Relaxed structures: SnGe2STe2

A uniaxial stress strained SnGe2STe2 along [010]. Positive strain is tensile. Indices refer to the conventional cell of the ordered crystal (Cm). The atoms and the rest of the lattice relaxed, so that the only stress is the imposed one.

SnGe2STe2 (Cm), -1% uniaxial strain along [010], relaxed in PBE:
{"group": "Cm", "cell": {"a": 7.682, "b": 4.163, "c": 10.359, "beta": 92.93}, "sites": [["Ge", "2a", 0.0219, 0, 0.0101], ["Ge", "2a", 0.3425, 0, 0.6707], ["S", "2a", 0.2845, 0, 0.167], ["Sn", "2a", 0.1616, 0.5, 0.3089], ["Te", "2a", 0.1392, 0.5, 0.8509], ["Te", "2a", 0.4663, 0.5, 0.5134]]}

SnGe2STe2 (Cm), +1% uniaxial strain along [010], relaxed in PBE:
{"group": "Cm", "cell": {"a": 7.659, "b": 4.247, "c": 10.245, "beta": 92.2}, "sites": [["Ge", "2a", 0.0233, 0, 0.0114], ["Ge", "2a", 0.3428, 0, 0.6717], ["S", "2a", 0.2839, 0, 0.166], ["Sn", "2a", 0.1616, 0.5, 0.3094], ["Te", "2a", 0.1388, 0.5, 0.8502], ["Te", "2a", 0.4657, 0.5, 0.5124]]}

SnGe2STe2 (Cm), +2% uniaxial strain along [010], relaxed in PBE:
{"group": "Cm", "cell": {"a": 7.652, "b": 4.289, "c": 10.192, "beta": 91.89}, "sites": [["Ge", "2a", 0.0241, 0, 0.0119], ["Ge", "2a", 0.3431, 0, 0.6721], ["S", "2a", 0.2834, 0, 0.1657], ["Sn", "2a", 0.1614, 0.5, 0.3096], ["Te", "2a", 0.1386, 0.5, 0.8499], ["Te", "2a", 0.4655, 0.5, 0.5118]]}

SnGe2STe2 (Cm), +2% uniaxial strain along [010], other dimensions held, relaxed in PBE:
{"group": "Cm", "cell": {"a": 7.671, "b": 4.289, "c": 10.299, "beta": 92.55}, "sites": [["Ge", "2a", 0.0253, 0, 0.0099], ["Ge", "2a", 0.3438, 0, 0.6708], ["S", "2a", 0.2819, 0, 0.1676], ["Sn", "2a", 0.1606, 0.5, 0.3092], ["Te", "2a", 0.1394, 0.5, 0.8505], ["Te", "2a", 0.465, 0.5, 0.5131]]}
